Crystal record: Sc2GeS4 (R-3m)

Sc2GeS4 was modelled from Sc2GeSe4 (R-3m; itself made from GeSb2Te4 by substitution) by replacing Se by S.

We optimised the atoms and lattice with plane-wave r2SCAN+D3(BJ) in our DFT code, keeping the symmetry. For comparison we relaxed it with rVV10 (our DFT code) and the machine-learned potential PET-OMat-S+D3(BJ).

Computing times, on virtual CPUs of a shared AMD EPYC server
Method | k-points | One run
r2SCAN+D3(BJ) (our DFT code) | 7×7×7 | 28 s on 1 CPU
r2SCAN+D3(BJ) (VASP) | 7×7×7 | not given
rVV10 (our DFT code) | 7×7×7 | 23 s on 1 CPU
r2SCAN+rVV10 (VASP) | 7×7×7 | not given
HSE06+D3(BJ) (our DFT code) | 4×4×4 | 45 s on 1 CPU
HISS+SOC (our DFT code) | 4×4×4 | 1.8 min on 4 CPUs
PET-OMat-S+D3(BJ) | n/a | under 1 s on 1 CPU
One run is the wall time to compute the 7-atom cell from scratch, at fixed geometry with those k-points, plus any analysis of its bands, orbitals and charges, which differs between methods.

The formation energy's elemental references include the S8 molecule.

The crystal is trigonal (R-3m). Its primitive cell in fractional coordinates:
a, b, c = 3.558, 3.558, 14.585 Å; α, β, γ = 90°, 97.01°, 120°
Sc 0.2605 0.1303 0.3908
Sc 0.7395 0.8697 0.6092
Ge 0 0 0
S 0.8685 0.4342 0.3027
S 0.1315 0.5658 0.6973
S 0.6047 0.3024 0.9071
S 0.3953 0.6976 0.0929

Sc has 3 S at 2.42 Å; Ge has 6 S at 2.45 Å.

At 0 K, r2SCAN+D3(BJ) finds it unstable, with imaginary vibration at the zone centre (down to 26i cm⁻¹).

Method | Formation energy (eV/atom) | Volume per atom (Å³) | Bulk modulus (GPa) | Highest TO phonon at Γ (cm⁻¹)
r2SCAN+D3(BJ) | −0.974 | 22.61 | n/a | 378
rVV10 | −0.876 | 23.31 | n/a | 347
PET-OMat-S+D3(BJ) | −0.875 | 22.16 | 34 | 377

It has no band gap in r2SCAN+D3(BJ).